Crystal record: SrCu2TiSe4 (Ama2)

This crystal was modelled from BaCu2SnSe4 (Ama2) by replacing Ba by Sr, then replacing Sn by Ti.

We optimised the atoms and lattice with plane-wave PBE in VASP, keeping the symmetry. We then ran r2SCAN+rVV10 (VASP) on the result. For comparison we relaxed it with the machine-learned potential PET-OMAD-S.

Computing times, on virtual CPUs of a shared server
Method | k-points | One run
PBE (VASP) | 3×5×5 | 2.9 min on 12 CPUs
r2SCAN+rVV10 (VASP) | 3×5×5 | 15 min on 12 CPUs
PET-OMAD-S | n/a | under 1 s on 1 CPU
One run is the wall time to compute the 16-atom cell from scratch, at fixed geometry with those k-points, plus any analysis of its bands, orbitals and charges, which differs between methods.

The crystal is orthorhombic (Ama2). Its primitive cell in fractional coordinates:
a, b, c = 10.919, 6.38, 6.38 Å; α, β, γ = 117.6°, 90°, 90°
Cu 0.1296 0.0066 0.4652
Cu 0.3704 0.0066 0.4652
Cu 0.6296 0.4652 0.0066
Cu 0.8704 0.4652 0.0066
Se 0.75 0.4385 0.3226
Se 0.25 0.9665 0.7766
Se 0.25 0.3226 0.4385
Se 0.75 0.7766 0.9665
Se 0.9228 0.1242 0.627
Se 0.0772 0.627 0.1242
Se 0.5772 0.1242 0.627
Se 0.4228 0.627 0.1242
Ti 0.25 0.3729 0.0866
Ti 0.75 0.0866 0.3729
Sr 0.5 0.6248 0.6248
Sr 0 0.6248 0.6248

Ti has 4 Se at 2.41 to 2.43 Å.

At 0 K, PET-OMAD-S finds no imaginary vibration in a supercell of 64 atoms.

Property | Method and value
Band gap (eV) | PBE gives 0.76, r2SCAN+rVV10 gives 0.93
Formation energy (eV/atom) | PBE gives −0.941, PET-OMAD-S gives −0.921
Volume per atom (Å³) | PBE gives 24.62, PET-OMAD-S gives 23.06
Bulk modulus (GPa) | PET-OMAD-S gives 42
Harmonic-mean electron mass (m_e) | PBE gives 1.146
Harmonic-mean hole mass (m_e) | PBE gives 0.69

In PBE the gap is indirect; the valence edge is mainly Cu d and Se p; the conduction edge is mainly Ti d.